Tetragonal WRuIr2 from first principles

WRuIr2 was modelled from WRuNi2 (P4/mmm) by replacing Ni by Ir.

Structure relaxed by r2SCAN in our DFT code. Relaxed separately: PBEsol (our DFT code).

Computing times, on virtual CPUs of a shared Intel Xeon server
Method | k-points | One run
r2SCAN (our DFT code) | 10×10×9 | 51 s on 1 CPU
PBEsol (our DFT code) | 10×10×9 | 28 s on 1 CPU
MS-B86bl (VASP) | 10×10×9 | not given
MS2 (GPAW) | 10×10×9 | not given
HSE06 (our DFT code) | 8×8×7 | 1.9 min on 2 CPUs
HISS (our DFT code) | 8×8×7 | 2.1 min on 2 CPUs
RPA@r2SCAN (VASP) | n/a | not given
One run is the wall time to compute the 4-atom cell from scratch, at fixed geometry with those k-points, plus any analysis of its bands, orbitals and charges, which differs between methods. The RPA's time for a cell covers about twenty starts of its program, on the primitive cell and several k-meshes, which count as one run.

The plasma energy is the unscreened one, from the bands' slopes on the Fermi surface, which was sampled on a fine grid of its own, and not on the k-mesh. It is not the plasmon's energy, which is shifted by transitions between bands. Among metals that have been measured, Drude fits to optical data mostly come within 10% of such values for simple and noble metals. They are up to about 40% lower for transition metals and their compounds, and lower still for strongly correlated ones. The mean over directions is a root mean square. Spin-orbit coupling can matter with Ir and W: in tests on metals with 5d elements, it lowered the plasma energy by 5% typically and 17% at most. The resistivity is only the part that phonons cause in a perfect, ordered crystal, by the Boltzmann equation with harmonic phonons and no thermal expansion. In tests, half of 74 compounds measured 1.1 to 2 times r2SCAN's value, or 1.2 to 2.1 times PBEsol's, in part from their defects. A quarter measured more, carbides often several times as much, and a few about a third less than was computed. Spin-orbit coupling is left out, and can matter with Ir or W: in tests with Ta, W, Re, Ir and Pt, leaving it out put the resistivity 4 to 36% low. The mean over directions is the inverse of the mean conductivity, and is near a polycrystal's value.

Property | Method and value
Formation energy (eV/atom) | r2SCAN gives −0.283, PBEsol gives −0.277
Volume per atom (Å³) | r2SCAN gives 14.32, PBEsol gives 14.16
Resistivity from phonons at 300 K (mean over directions), in μΩ cm | r2SCAN gives 10.6, PBEsol gives 10.8
Drude plasma energy (mean over directions), in eV | r2SCAN gives 5.77, PBEsol gives 5.76

It has no band gap in r2SCAN, and the states at the Fermi level are mainly Ir d and Ru d. It has none in HSE06 or HISS either.

At 0 K, r2SCAN finds no imaginary vibration in a supercell of 256 atoms. The RPA's numerical error is about 5 meV per atom in a crystal with a clear gap and 15 in one without, or at times three times that, so it doesn't resolve smaller differences. In RPA@r2SCAN (VASP), at the r2SCAN geometry, this crystal's formation energy from the elements is −0.286 eV/atom.

data_WRuIr2
_symmetry_space_group_name_H-M 'P4/mmm'
_symmetry_Int_Tables_number 123
_cell_length_a 3.84
_cell_length_b 3.84
_cell_length_c 3.886
_cell_angle_alpha 90
_cell_angle_beta 90
_cell_angle_gamma 90
loop_
_atom_site_label
_atom_site_fract_x
_atom_site_fract_y
_atom_site_fract_z
Ir1 0 0.5 0.5
Ru1 0.5 0.5 0
W1 0 0 0